Relaxed structures: TiVIr6

Hydrostatic pressure was applied to TiVIr6. The atoms and the lattice relaxed at each pressure.

TiVIr6 (P-6m2), relaxed in LDA (VASP):
{"group": "P-6m2", "cell": {"a": 5.404, "c": 4.34}, "sites": [["Ir", "3j", 0.0023, 0.5011, 0], ["Ir", "3k", 0.3358, 0.1679, 0.5], ["Ti", "1a", 0, 0, 0], ["V", "1d", "1/3", "2/3", 0.5]]}

TiVIr6 (P-6m2), relaxed in r2SCAN+D3(BJ) (our DFT code):
{"group": "P-6m2", "cell": {"a": 5.424, "c": 4.357}, "sites": [["Ir", "3j", 0.0021, 0.501, 0], ["Ir", "3k", 0.3365, 0.1683, 0.5], ["Ti", "1a", 0, 0, 0], ["V", "1d", "1/3", "2/3", 0.5]]}

TiVIr6 (P-6m2), relaxed in HSE06 (our DFT code):
{"group": "P-6m2", "cell": {"a": 5.421, "c": 4.348}, "sites": [["Ir", "3j", 0.0023, 0.5012, 0], ["Ir", "3k", 0.3365, 0.1683, 0.5], ["Ti", "1a", 0, 0, 0], ["V", "1d", "1/3", "2/3", 0.5]]}

TiVIr6 (P-6m2), relaxed in HSEsol (our DFT code):
{"group": "P-6m2", "cell": {"a": 5.388, "c": 4.322}, "sites": [["Ir", "3j", 0.0023, 0.5012, 0], ["Ir", "3k", 0.3364, 0.1682, 0.5], ["Ti", "1a", 0, 0, 0], ["V", "1d", "1/3", "2/3", 0.5]]}

TiVIr6 (P-6m2), at 5 GPa, relaxed in r2SCAN (our DFT code):
{"group": "P-6m2", "cell": {"a": 5.419, "c": 4.353}, "sites": [["Ir", "3j", 0.002, 0.501, 0], ["Ir", "3k", 0.3365, 0.1683, 0.5], ["Ti", "1a", 0, 0, 0], ["V", "1d", "1/3", "2/3", 0.5]]}

TiVIr6 (P-6m2), at 5 GPa, relaxed in PBEsol (our DFT code):
{"group": "P-6m2", "cell": {"a": 5.395, "c": 4.335}, "sites": [["Ir", "3j", 0.002, 0.501, 0], ["Ir", "3k", 0.336, 0.168, 0.5], ["Ti", "1a", 0, 0, 0], ["V", "1d", "1/3", "2/3", 0.5]]}

TiVIr6 (P-6m2), at 5 GPa, relaxed in r2SCAN+D3(BJ) (our DFT code):
{"group": "P-6m2", "cell": {"a": 5.398, "c": 4.337}, "sites": [["Ir", "3j", 0.0021, 0.5011, 0], ["Ir", "3k", 0.3362, 0.1681, 0.5], ["Ti", "1a", 0, 0, 0], ["V", "1d", "1/3", "2/3", 0.5]]}

TiVIr6 (P-6m2), at 5 GPa, relaxed in HSE06 (our DFT code):
{"group": "P-6m2", "cell": {"a": 5.396, "c": 4.329}, "sites": [["Ir", "3j", 0.0024, 0.5012, 0], ["Ir", "3k", 0.3362, 0.1681, 0.5], ["Ti", "1a", 0, 0, 0], ["V", "1d", "1/3", "2/3", 0.5]]}

TiVIr6 (P-6m2), at 5 GPa, relaxed in HSEsol (our DFT code):
{"group": "P-6m2", "cell": {"a": 5.364, "c": 4.304}, "sites": [["Ir", "3j", 0.0023, 0.5012, 0], ["Ir", "3k", 0.3361, 0.168, 0.5], ["Ti", "1a", 0, 0, 0], ["V", "1d", "1/3", "2/3", 0.5]]}

TiVIr6 (P-6m2), at 10 GPa, relaxed in r2SCAN (our DFT code):
{"group": "P-6m2", "cell": {"a": 5.393, "c": 4.334}, "sites": [["Ir", "3j", 0.0021, 0.5011, 0], ["Ir", "3k", 0.3362, 0.1681, 0.5], ["Ti", "1a", 0, 0, 0], ["V", "1d", "1/3", "2/3", 0.5]]}

TiVIr6 (P-6m2), at 10 GPa, relaxed in PBEsol (our DFT code):
{"group": "P-6m2", "cell": {"a": 5.37, "c": 4.316}, "sites": [["Ir", "3j", 0.0021, 0.501, 0], ["Ir", "3k", 0.3357, 0.1679, 0.5], ["Ti", "1a", 0, 0, 0], ["V", "1d", "1/3", "2/3", 0.5]]}

TiVIr6 (P-6m2), at 10 GPa, relaxed in r2SCAN+D3(BJ) (our DFT code):
{"group": "P-6m2", "cell": {"a": 5.374, "c": 4.318}, "sites": [["Ir", "3j", 0.0022, 0.5011, 0], ["Ir", "3k", 0.3359, 0.1679, 0.5], ["Ti", "1a", 0, 0, 0], ["V", "1d", "1/3", "2/3", 0.5]]}

TiVIr6 (P-6m2), at 10 GPa, relaxed in HSE06 (our DFT code):
{"group": "P-6m2", "cell": {"a": 5.372, "c": 4.311}, "sites": [["Ir", "3j", 0.0024, 0.5012, 0], ["Ir", "3k", 0.3359, 0.168, 0.5], ["Ti", "1a", 0, 0, 0], ["V", "1d", "1/3", "2/3", 0.5]]}

TiVIr6 (P-6m2), at 10 GPa, relaxed in HSEsol (our DFT code):
{"group": "P-6m2", "cell": {"a": 5.341, "c": 4.287}, "sites": [["Ir", "3j", 0.0024, 0.5012, 0], ["Ir", "3k", 0.3358, 0.1679, 0.5], ["Ti", "1a", 0, 0, 0], ["V", "1d", "1/3", "2/3", 0.5]]}

TiVIr6 (P-6m2), at 20 GPa, relaxed in r2SCAN (our DFT code):
{"group": "P-6m2", "cell": {"a": 5.348, "c": 4.299}, "sites": [["Ir", "3j", 0.0023, 0.5011, 0], ["Ir", "3k", 0.3356, 0.1678, 0.5], ["Ti", "1a", 0, 0, 0], ["V", "1d", "1/3", "2/3", 0.5]]}

TiVIr6 (P-6m2), at 20 GPa, relaxed in PBEsol (our DFT code):
{"group": "P-6m2", "cell": {"a": 5.326, "c": 4.282}, "sites": [["Ir", "3j", 0.0023, 0.5011, 0], ["Ir", "3k", 0.3352, 0.1676, 0.5], ["Ti", "1a", 0, 0, 0], ["V", "1d", "1/3", "2/3", 0.5]]}

TiVIr6 (P-6m2), at 20 GPa, relaxed in LDA (VASP):
{"group": "P-6m2", "cell": {"a": 5.313, "c": 4.27}, "sites": [["Ir", "3j", 0.0026, 0.5013, 0], ["Ir", "3k", 0.3348, 0.1674, 0.5], ["Ti", "1a", 0, 0, 0], ["V", "1d", "1/3", "2/3", 0.5]]}

TiVIr6 (P-6m2), at 20 GPa, relaxed in r2SCAN+D3(BJ) (our DFT code):
{"group": "P-6m2", "cell": {"a": 5.329, "c": 4.284}, "sites": [["Ir", "3j", 0.0024, 0.5012, 0], ["Ir", "3k", 0.3354, 0.1677, 0.5], ["Ti", "1a", 0, 0, 0], ["V", "1d", "1/3", "2/3", 0.5]]}

TiVIr6 (P-6m2), at 20 GPa, relaxed in HSE06 (our DFT code):
{"group": "P-6m2", "cell": {"a": 5.329, "c": 4.278}, "sites": [["Ir", "3j", 0.0026, 0.5013, 0], ["Ir", "3k", 0.3355, 0.1677, 0.5], ["Ti", "1a", 0, 0, 0], ["V", "1d", "1/3", "2/3", 0.5]]}

TiVIr6 (P-6m2), at 20 GPa, relaxed in HSEsol (our DFT code):
{"group": "P-6m2", "cell": {"a": 5.3, "c": 4.255}, "sites": [["Ir", "3j", 0.0026, 0.5013, 0], ["Ir", "3k", 0.3354, 0.1677, 0.5], ["Ti", "1a", 0, 0, 0], ["V", "1d", "1/3", "2/3", 0.5]]}
